Relaxed structures: NbRu3

In NbRu3, every Ru atom was replaced by Co, Ni, Rh or Ir. Each began in the structure of NbRu3, and the atoms and the lattice relaxed within its symmetry.

NbNi3 (Pm-3m), spin-polarized, relaxed in PBE (VASP):
{"group": "Pm-3m", "cell": {"a": 3.683}, "sites": [["Nb", "1a", 0, 0, 0], ["Ni", "3c", 0, 0.5, 0.5]]}
